Relaxed structures: ZnVAlO4

One point defect at a time was put into ZnVAlO4: Al-on-Zn antisite; V-on-Zn antisite. The perfect cell has 28 atoms. Its lattice was held, and the atoms relaxed.

A neutral Al-on-Zn antisite in ZnVAlO4 (Imma), 28-atom cell, spin-polarized, relaxed in r2SCAN:
28
Lattice="0 5.822 0 -5.7225 0 0 0 0 8.4329" pbc="T T T"
O -4.366 4.367 0.206
O -1.356 4.367 0.206
Zn -2.861 1.456 1.061
O 0 3.089 2.051
Al -4.3 4.367 2.11
Al -1.423 4.367 2.11
O 0 5.644 2.051
O -2.861 3.105 2.197
O -2.861 5.628 2.197
Zn 0 1.456 3.155
O -4.331 4.367 4.123
O -1.391 4.367 4.123
V -2.861 2.945 4.248
V -2.861 5.788 4.248
O -4.203 1.456 4.411
O -1.519 1.456 4.411
Al 0 4.367 5.257
O 0 0.078 6.28
O -2.861 0.17 6.281
Al -4.266 1.456 6.296
Al -1.456 1.456 6.296
O -2.861 2.741 6.281
O 0 2.833 6.28
Zn -2.861 4.367 7.395
O -4.379 1.456 8.184
O -1.344 1.456 8.184
V 0 2.92 8.425
V 0 5.813 8.425

A neutral Al-on-Zn antisite in ZnVAlO4 (Imma), 28-atom cell, spin-polarized, relaxed in PBEsol:
28
Lattice="0 5.7205 0 -5.7842 0 0 0 0 8.3915" pbc="T T T"
O -4.378 4.29 0.207
O -1.406 4.29 0.207
Zn -2.892 1.43 1.017
O 0 3.028 2.021
O 0 5.553 2.021
Al -4.34 4.29 2.102
Al -1.444 4.29 2.102
O -2.892 3.034 2.205
O -2.892 5.547 2.205
Zn 0 1.43 3.147
O -4.379 4.29 4.093
O -1.405 4.29 4.093
V -2.892 2.898 4.226
V -2.892 5.683 4.226
O -4.242 1.43 4.386
O -1.543 1.43 4.386
Al 0 4.29 5.22
O -2.892 0.159 6.241
O -2.892 2.702 6.241
O 0 0.074 6.257
Al -4.316 1.43 6.283
Al -1.468 1.43 6.283
O 0 2.786 6.257
Zn -2.892 4.29 7.368
O -4.447 1.43 8.162
O -1.337 1.43 8.162
V 0 2.917 8.377
V 0 5.663 8.377

A neutral V-on-Zn antisite in ZnVAlO4 (Imma), 28-atom cell, spin-polarized, relaxed in r2SCAN:
28
Lattice="0 5.822 0 -5.7225 0 0 0 0 8.4329" pbc="T T T"
V 0 0.001 0.005
V 0 2.91 0.005
O -4.371 4.367 0.193
O -1.351 4.367 0.193
Zn -2.861 1.456 1.065
O 0 3.094 2.056
Al -4.289 4.367 2.09
Al -1.434 4.367 2.09
O 0 5.639 2.056
O -2.861 3.097 2.165
O -2.861 5.636 2.165
Zn 0 1.456 3.135
O -4.253 4.367 4.049
O -1.47 4.367 4.049
V -2.861 0.012 4.217
V -2.861 2.899 4.217
O -4.23 1.456 4.427
O -1.492 1.456 4.427
V 0 4.367 5.272
O -2.861 0.172 6.277
Al -4.266 1.456 6.329
Al -1.456 1.456 6.329
O -2.861 2.739 6.277
O 0 0.156 6.355
O 0 2.755 6.355
Zn -2.861 4.367 7.391
O -4.37 1.456 8.219
O -1.353 1.456 8.219

A neutral V-on-Zn antisite in ZnVAlO4 (Imma), 28-atom cell, spin-polarized, relaxed in PBEsol:
28
Lattice="0 5.7205 0 -5.7842 0 0 0 0 8.3915" pbc="T T T"
V 0 0.05 0.001
V 0 2.81 0.001
O -4.444 4.29 0.174
O -1.34 4.29 0.174
Zn -2.892 1.43 1.067
O 0 3.015 2.022
O 0 5.565 2.022
Al -4.342 4.29 2.064
Al -1.442 4.29 2.064
O -2.892 3.039 2.17
O -2.892 5.542 2.17
Zn 0 1.43 3.161
O -4.319 4.29 4.02
O -1.466 4.29 4.02
V -2.892 2.885 4.205
V -2.892 5.696 4.205
O -4.254 1.43 4.394
O -1.53 1.43 4.394
V 0 4.29 5.243
O -2.892 0.15 6.23
O -2.892 2.71 6.23
O 0 0.158 6.35
Al -4.306 1.43 6.294
Al -1.479 1.43 6.294
O 0 2.703 6.35
Zn -2.892 4.29 7.396
O -4.38 1.43 8.187
O -1.404 1.43 8.187
